Relaxed structures: Ti6NiBi2

One point defect at a time was put into Ti6NiBi2: Ti vacancy (13-fold site); Ni interstitial; O interstitial. The perfect cell has 27 atoms. Its lattice was held, and the atoms relaxed.

Ti6NiBi2 (P31m), relaxed in r2SCAN:
{"group": "P31m", "cell": {"a": 7.341, "c": 3.524}, "sites": [["Bi", "2b", "1/3", "2/3", 0.4999], ["Ni", "1a", 0, 0, 0.0001], ["Ti", "3c", 0, 0.3809, 0], ["Ti", "3c", 0, 0.7698, 0.5]]}

Ti6NiBi2 (P31m), relaxed in PBEsol:
{"group": "P31m", "cell": {"a": 7.306, "c": 3.469}, "sites": [["Bi", "2b", "1/3", "2/3", 0.5001], ["Ni", "1a", 0, 0, 0.9999], ["Ti", "3c", 0, 0.3795, 0], ["Ti", "3c", 0, 0.7677, 0.4999]]}

A neutral Ti vacancy (13-fold site) in Ti6NiBi2 (P31m), 27-atom cell, relaxed in r2SCAN:
26
Lattice="-3.6703 6.3571 3.524 -3.6703 -6.3571 3.524 7.3405 0 3.524" pbc="T T T"
Ni -0.043 0 0.045
Ti 0.826 -1.5 1.7
Ti 0.826 1.5 1.7
Ti -1.749 0 1.795
Ti -1.413 -2.388 3.545
Ni 0.061 0 3.463
Ti -1.413 2.388 3.545
Ti 2.826 0 3.587
Bi -0.013 -4.292 5.229
Ti -1.636 0 5.222
Bi -0.013 4.292 5.229
Bi 3.68 -2.152 5.28
Ti 0.854 -1.475 5.293
Ti 0.854 1.475 5.293
Bi 3.68 2.152 5.28
Bi -3.709 -2.047 5.36
Bi -3.709 2.047 5.36
Ti -1.357 -2.413 7.019
Ti 2.825 0 6.979
Ti -1.357 2.413 7.019
Ti 2.287 -3.918 7.061
Ni -0.025 0 7.053
Ti 2.287 3.918 7.061
Ti -1.674 0 8.832
Ti 0.829 -1.434 8.861
Ti 0.829 1.434 8.861

A neutral Ti vacancy (13-fold site) in Ti6NiBi2 (P31m), 27-atom cell, relaxed in PBEsol:
26
Lattice="-3.6529 6.3271 3.4691 -3.6529 -6.3271 3.4691 7.3059 0 3.4691" pbc="T T T"
Ni -0.035 0 0.094
Ti 0.838 -1.537 1.683
Ti 0.838 1.537 1.683
Ti -1.778 0 1.771
Ni 0.05 0 3.368
Ti -1.412 -2.378 3.49
Ti 2.818 0 3.536
Ti -1.412 2.378 3.49
Bi -0.004 -4.279 5.143
Ti -1.633 0 5.144
Bi -0.004 4.279 5.143
Bi 3.654 -2.153 5.197
Ti 0.851 -1.477 5.173
Ti 0.851 1.477 5.173
Bi 3.654 2.153 5.197
Bi -3.701 -2.016 5.28
Bi -3.701 2.016 5.28
Ti -1.338 -2.381 6.902
Ni 0.01 0 6.941
Ti 2.783 0 6.851
Ti -1.338 2.381 6.902
Ti 2.277 -3.908 6.959
Ti 2.277 3.908 6.959
Ti -1.665 0 8.699
Ti 0.825 -1.435 8.75
Ti 0.825 1.435 8.75

A neutral Ni interstitial in Ti6NiBi2 (P31m), 27-atom cell, relaxed in r2SCAN:
28
Lattice="-3.6703 6.3571 3.524 -3.6703 -6.3571 3.524 7.3405 0 3.524" pbc="T T T"
Ti -1.678 -0.031 1.815
Ti 0.822 1.412 1.815
Ti 0.766 -1.378 2.156
Ni -2.457 4.204 3.515
Ti -1.459 -2.477 3.59
Ti 2.831 0 3.589
Ti -1.294 2.19 3.601
Ni -0.035 0.009 3.853
Bi -0.04 -4.315 5.282
Bi -3.796 -2.218 5.29
Bi 3.713 -2.148 5.283
Ti 0.894 -1.599 5.304
Ti -1.914 -0.073 5.345
Ti 0.976 1.595 5.345
Bi -3.708 2.166 5.281
Bi 3.775 2.153 5.29
Bi -0.066 4.269 5.281
Ni -0.054 0.042 6.774
Ti 2.305 -4.043 6.959
Ti -1.481 -2.521 7.026
Ti -4.691 -0.005 7.001
Ti 2.88 -0.003 7.026
Ti 2.305 4.034 7.001
Ti -1.439 2.441 7.079
Ti 0.761 -1.369 8.422
Ti -1.705 -0.012 8.676
Ti 0.819 1.445 8.676
Ni -0.018 -0.02 10.542

A neutral Ni interstitial in Ti6NiBi2 (P31m), 27-atom cell, relaxed in PBEsol:
28
Lattice="-3.6529 6.3271 3.4691 -3.6529 -6.3271 3.4691 7.3059 0 3.4691" pbc="T T T"
Ti -1.676 -0.036 1.793
Ti 0.825 1.409 1.793
Ti 0.763 -1.373 2.136
Ti -1.448 -2.457 3.545
Ti 2.808 0 3.544
Ni -2.441 4.177 3.461
Ti -1.28 2.166 3.552
Ni -0.038 0.016 3.808
Bi -0.036 -4.298 5.201
Bi -3.788 -2.213 5.205
Bi 3.696 -2.143 5.202
Ti 0.896 -1.603 5.227
Bi 3.766 2.148 5.205
Bi -3.694 2.163 5.198
Bi -0.069 4.255 5.198
Ti -1.93 -0.074 5.26
Ti 0.985 1.609 5.26
Ni -0.06 0.054 6.652
Ti 2.309 -4.051 6.846
Ti -1.473 -2.499 6.909
Ti -4.675 0 6.888
Ti 2.856 0.001 6.909
Ti 2.293 4.023 6.888
Ni 3.639 6.301 6.91
Ti -1.425 2.418 6.967
Ti 0.756 -1.361 8.276
Ti -1.703 -0.015 8.536
Ti 0.821 1.442 8.536

A neutral O interstitial in Ti6NiBi2 (P31m), 27-atom cell, relaxed in r2SCAN:
28
Lattice="-3.6703 6.3571 3.524 -3.6703 -6.3571 3.524 7.3405 0 3.524" pbc="T T T"
Ti 0.83 -1.441 1.77
Ti -1.635 -0.019 1.77
Ti 0.876 1.484 1.844
Ti -1.363 -2.393 3.546
Ti 2.831 -0.008 3.53
Ti -1.394 2.432 3.53
Ni -3.582 -6.236 3.603
Ni 0.023 0.006 3.577
Ti 0.901 1.528 5.248
Bi 0.012 -4.183 5.323
Bi -3.6 -2.097 5.323
Bi 3.703 -2.099 5.312
Ti 0.884 -1.438 5.335
Ti -1.659 0.03 5.335
Bi 3.749 2.008 5.313
Bi -3.641 2.141 5.312
Bi -0.108 4.234 5.313
O 2.745 4.722 5.311
Ni 0.096 0.133 7.004
Ti 2.276 3.909 7.043
Ti 2.298 -3.887 7.09
Ti -1.392 -2.443 7.118
Ti -4.487 0.03 7.09
Ti 2.824 -0.001 7.092
Ti -1.385 2.429 7.092
Ti 0.972 -1.418 8.851
Ti -1.686 0.117 8.851
Ti 0.886 1.502 8.853

A neutral O interstitial in Ti6NiBi2 (P31m), 27-atom cell, relaxed in PBEsol:
28
Lattice="-3.6529 6.3271 3.4691 -3.6529 -6.3271 3.4691 7.3059 0 3.4691" pbc="T T T"
Ti 0.835 -1.448 1.76
Ti -1.643 -0.017 1.76
Ti 0.879 1.489 1.814
Ti -1.357 -2.382 3.495
Ni 0.024 0.009 3.534
Ti 2.804 -0.004 3.479
Ti -1.378 2.41 3.479
Ni -3.571 -6.218 3.559
Bi 0.014 -4.168 5.239
Bi -3.589 -2.088 5.239
Bi 3.686 -2.09 5.23
Ti 0.892 -1.451 5.246
Ti -1.674 0.031 5.246
Ti 0.911 1.545 5.172
Bi 3.734 2.014 5.227
Bi -3.624 2.131 5.23
Bi -0.095 4.225 5.227
O 2.736 4.706 5.233
Ni 0.089 0.121 6.875
Ti 2.269 3.897 6.944
Ti 2.3 -3.887 6.976
Ti -1.382 -2.426 6.997
Ti -4.489 0.032 6.976
Ti 2.805 0.002 6.978
Ti -1.372 2.414 6.978
Ti 0.973 -1.417 8.702
Ti -1.686 0.118 8.702
Ti 0.884 1.498 8.706
